Tetragonal Sr2IrAgC from first principles

Sr2IrAgC was derived from Sr2IrAuC (P4/mmm) by replacing Au by Ag.

How was it computed?
Structure relaxed by r2SCAN in our DFT code. Relaxed separately: PBEsol (our DFT code).

Computing times, on virtual CPUs of a shared AMD EPYC server
Method | k-points | One run
r2SCAN (our DFT code) | 7×7×10 | 38 s on 1 CPU
PBEsol (our DFT code) | 7×7×10 | 20 s on 1 CPU
MS0 (VASP) | 7×7×10 | not given
r2SCAN+SOC (our DFT code) | 7×7×10 | 67 s on 1 CPU
HSE06 (our DFT code) | 6×6×8 | 71 s on 4 CPUs
One run is the wall time to compute the 5-atom cell from scratch, at fixed geometry with those k-points, plus any analysis of its bands, orbitals and charges, which differs between methods.

The formation energy's elemental references include diamond-cubic C. The plasma energy is the unscreened one, from the bands' slopes on the Fermi surface, which was sampled on a fine grid of its own, and not on the k-mesh. It is not the plasmon's energy, which is shifted by transitions between bands. Among metals that have been measured, Drude fits to optical data mostly come within 10% of such values for simple and noble metals. They are up to about 40% lower for transition metals and their compounds, and lower still for strongly correlated ones. The mean over directions is a root mean square, and can be far from the value in any one direction: here the values in the basal plane and along c differ by a factor of up to 3.2. Spin-orbit coupling can matter with Ir: in tests on metals with 5d elements, it lowered the plasma energy by 5% typically and 17% at most. The product ρλ of resistivity and mean free path follows from the Fermi surface alone, which was sampled on a fine grid of its own, and not on the k-mesh. It assumes one mean free path λ for all electrons, and gives neither ρ nor λ by itself. The smaller it is, the less resistivity a thin film's or wire's surfaces add. As a guide to real films it is rough: among metals that have been measured, fits to resistivity against thickness match it for some, and are larger for most, at times tenfold. The mean over directions is a harmonic one, and can be far from the value in any one direction: here the values in the basal plane and along c differ by a factor of up to 8.6. Spin-orbit coupling can matter with Ir: in tests on W and Pt, it raised ρλ by 10 to 25%.

Where are the atoms?
The crystal is tetragonal (P4/mmm). Its primitive cell in extended XYZ format, in Å:
5
Lattice="5.5172 0 0 0 5.5172 0 0 0 3.8461" pbc="T T T"
C 0 0 1.923
Sr 0 2.759 1.923
Sr 2.759 0 1.923
Ir 0 0 0
Ag 2.759 2.759 0

What does the calculation predict?
Property | r2SCAN | PBEsol
Formation energy (eV/atom) | −0.300 | −0.177
Volume per atom (Å³) | 23.41 | 22.66
Drude plasma energy (mean over directions), in eV | 4.25 | 4.25
Resistivity times mean free path, ρλ (mean over directions), in 10⁻¹⁶ Ω m² | 20.0 | 18.8

It has no band gap in r2SCAN. It has none in HSE06 either.

What is known of its stability?
At 0 K, the machine-learned potential MACE-MPA-0 finds no imaginary vibration in a supercell of 80 atoms.